Relaxed structures: ScPt5Sb

Hydrostatic pressure was applied to ScPt5Sb. The atoms and the lattice relaxed at each pressure.

ScPt5Sb (P4/mmm), relaxed in r2SCAN+D3(BJ):
{"group": "P4/mmm", "cell": {"a": 4.0, "c": 7.451}, "sites": [["Pt", "1c", 0.5, 0.5, 0], ["Pt", "4i", 0, 0.5, 0.2623], ["Sb", "1d", 0.5, 0.5, 0.5], ["Sc", "1a", 0, 0, 0]]}

ScPt5Sb (P4/mmm), at 1.5 GPa, relaxed in r2SCAN:
{"group": "P4/mmm", "cell": {"a": 4.011, "c": 7.468}, "sites": [["Pt", "1c", 0.5, 0.5, 0], ["Pt", "4i", 0, 0.5, 0.262], ["Sb", "1d", 0.5, 0.5, 0.5], ["Sc", "1a", 0, 0, 0]]}

ScPt5Sb (P4/mmm), at 1.5 GPa, relaxed in PBEsol:
{"group": "P4/mmm", "cell": {"a": 3.983, "c": 7.447}, "sites": [["Pt", "1c", 0.5, 0.5, 0], ["Pt", "4i", 0, 0.5, 0.2611], ["Sb", "1d", 0.5, 0.5, 0.5], ["Sc", "1a", 0, 0, 0]]}

ScPt5Sb (P4/mmm), at 1.5 GPa, relaxed in r2SCAN+D3(BJ):
{"group": "P4/mmm", "cell": {"a": 3.99, "c": 7.433}, "sites": [["Pt", "1c", 0.5, 0.5, 0], ["Pt", "4i", 0, 0.5, 0.2625], ["Sb", "1d", 0.5, 0.5, 0.5], ["Sc", "1a", 0, 0, 0]]}

ScPt5Sb (P4/mmm), at 1.5 GPa, relaxed in HSE06:
{"group": "P4/mmm", "cell": {"a": 4.019, "c": 7.378}, "sites": [["Pt", "1c", 0.5, 0.5, 0], ["Pt", "4i", 0, 0.5, 0.264], ["Sb", "1d", 0.5, 0.5, 0.5], ["Sc", "1a", 0, 0, 0]]}

ScPt5Sb (P4/mmm), at 3 GPa, relaxed in r2SCAN:
{"group": "P4/mmm", "cell": {"a": 4.001, "c": 7.45}, "sites": [["Pt", "1c", 0.5, 0.5, 0], ["Pt", "4i", 0, 0.5, 0.2623], ["Sb", "1d", 0.5, 0.5, 0.5], ["Sc", "1a", 0, 0, 0]]}

ScPt5Sb (P4/mmm), at 3 GPa, relaxed in PBEsol:
{"group": "P4/mmm", "cell": {"a": 3.973, "c": 7.429}, "sites": [["Pt", "1c", 0.5, 0.5, 0], ["Pt", "4i", 0, 0.5, 0.2614], ["Sb", "1d", 0.5, 0.5, 0.5], ["Sc", "1a", 0, 0, 0]]}

ScPt5Sb (P4/mmm), at 3 GPa, relaxed in r2SCAN+D3(BJ):
{"group": "P4/mmm", "cell": {"a": 3.981, "c": 7.416}, "sites": [["Pt", "1c", 0.5, 0.5, 0], ["Pt", "4i", 0, 0.5, 0.2627], ["Sb", "1d", 0.5, 0.5, 0.5], ["Sc", "1a", 0, 0, 0]]}

ScPt5Sb (P4/mmm), at 3 GPa, relaxed in HSE06:
{"group": "P4/mmm", "cell": {"a": 4.009, "c": 7.362}, "sites": [["Pt", "1c", 0.5, 0.5, 0], ["Pt", "4i", 0, 0.5, 0.2641], ["Sb", "1d", 0.5, 0.5, 0.5], ["Sc", "1a", 0, 0, 0]]}

ScPt5Sb (P4/mmm), at 4.5 GPa, relaxed in r2SCAN:
{"group": "P4/mmm", "cell": {"a": 3.991, "c": 7.433}, "sites": [["Pt", "1c", 0.5, 0.5, 0], ["Pt", "4i", 0, 0.5, 0.2625], ["Sb", "1d", 0.5, 0.5, 0.5], ["Sc", "1a", 0, 0, 0]]}

ScPt5Sb (P4/mmm), at 4.5 GPa, relaxed in PBEsol:
{"group": "P4/mmm", "cell": {"a": 3.964, "c": 7.411}, "sites": [["Pt", "1c", 0.5, 0.5, 0], ["Pt", "4i", 0, 0.5, 0.2616], ["Sb", "1d", 0.5, 0.5, 0.5], ["Sc", "1a", 0, 0, 0]]}

ScPt5Sb (P4/mmm), at 4.5 GPa, relaxed in r2SCAN+D3(BJ):
{"group": "P4/mmm", "cell": {"a": 3.971, "c": 7.4}, "sites": [["Pt", "1c", 0.5, 0.5, 0], ["Pt", "4i", 0, 0.5, 0.2629], ["Sb", "1d", 0.5, 0.5, 0.5], ["Sc", "1a", 0, 0, 0]]}

ScPt5Sb (P4/mmm), at 4.5 GPa, relaxed in HSE06:
{"group": "P4/mmm", "cell": {"a": 3.999, "c": 7.347}, "sites": [["Pt", "1c", 0.5, 0.5, 0], ["Pt", "4i", 0, 0.5, 0.2643], ["Sb", "1d", 0.5, 0.5, 0.5], ["Sc", "1a", 0, 0, 0]]}
